Relaxed structures: CdHgSeTe

Hydrostatic pressure was applied to CdHgSeTe. The atoms and the lattice relaxed at each pressure.

CdHgSeTe (R3m), relaxed in PBE:
{"group": "R3m", "cell": {"a": 4.55, "c": 22.259}, "sites": [["Cd", "3a", 0, 0, 0.5053], ["Hg", "3a", 0, 0, 0.9952], ["Se", "3a", 0, 0, 0.8734], ["Te", "3a", 0, 0, 0.3761]]}

CdHgSeTe (R3m), at 1 GPa, relaxed in PBE:
{"group": "R3m", "cell": {"a": 4.513, "c": 22.073}, "sites": [["Cd", "3a", 0, 0, 0.5054], ["Hg", "3a", 0, 0, 0.9951], ["Se", "3a", 0, 0, 0.8732], ["Te", "3a", 0, 0, 0.3763]]}

CdHgSeTe (R3m), at 2 GPa, relaxed in PBE:
{"group": "R3m", "cell": {"a": 4.481, "c": 21.905}, "sites": [["Cd", "3a", 0, 0, 0.4944], ["Hg", "3a", 0, 0, 0.005], ["Se", "3a", 0, 0, 0.127], ["Te", "3a", 0, 0, 0.6236]]}

CdHgSeTe (R3m), at 3 GPa, relaxed in PBE:
{"group": "R3m", "cell": {"a": 4.452, "c": 21.753}, "sites": [["Cd", "3a", 0, 0, 0.5058], ["Hg", "3a", 0, 0, 0.9948], ["Se", "3a", 0, 0, 0.8728], ["Te", "3a", 0, 0, 0.3766]]}
